Trigonal SrGeTeS6 from first principles

SrGeTeS6 was derived from SrGeTeO6 (P312) by replacing O by S, then rearranging the Ge and Te atoms into a pattern of space group P-31c.

Method
VASP relaxed the cell in r2SCAN, with PBE PAW potentials (S, Ge_d, Sr_sv, Te), a 500 eV cutoff, Gaussian smearing of 0.1 eV. A copy was also relaxed with PBE (Quantum ESPRESSO) and the machine-learned potential PET-OMAD-S.

Computing times, on virtual CPUs of a shared server
Method | k-points | One run
r2SCAN (VASP) | 6×6×3 | not given
r2SCAN (GPAW) | 6×6×3 | 13 min on 8 CPUs
PBE (Quantum ESPRESSO) | 6×6×3 | not given
SCAN (VASP) | 6×6×3 | not given
PET-OMAD-S | n/a | under 1 s on 1 CPU
One run is the wall time to compute the 18-atom cell from scratch, at fixed geometry with those k-points, plus any analysis of its bands, orbitals and charges, which differs between methods.

Spin-orbit coupling is left out of the properties listed below, though the crystal holds Te. The formation energy's elemental references include the S8 molecule.

Properties
Method | Band gap (eV) | Formation energy (eV/atom) | Volume per atom (Å³) | Bulk modulus (GPa)
r2SCAN | 0.58 | −0.466 | 24.95 | n/a
PBE | 0.16 | −0.345 | 25.65 | n/a
PET-OMAD-S | n/a | −0.399 | 24.44 | 49

In r2SCAN the gap is indirect; the valence edge is mainly S p; the conduction edge is mainly S p and Te s.

Stability
At 0 K, PET-OMAD-S finds no imaginary vibration in a supercell of 72 atoms.

Structure
The crystal is trigonal (P-31c). Its primitive cell in extended XYZ format, in Å:
18
Lattice="6.2738 0 0 -3.1369 5.4333 0 0 0 13.1728" pbc="T T T"
S 4.456 0.168 4.728
S 4.336 0.237 11.315
S 3.973 3.649 4.728
S 3.973 3.511 11.315
S 1.199 1.491 4.728
S 1.319 1.56 11.315
S 2.446 3.649 1.858
S 2.446 3.511 8.444
S 1.963 0.168 1.858
S 2.083 0.237 8.444
S 5.219 1.491 1.858
S 5.1 1.56 8.444
Ge -3.064 5.391 3.293
Ge 3.209 1.769 9.88
Te -3.064 5.391 9.88
Te 3.209 1.769 3.293
Sr 0.072 3.58 0
Sr 0.072 3.58 6.586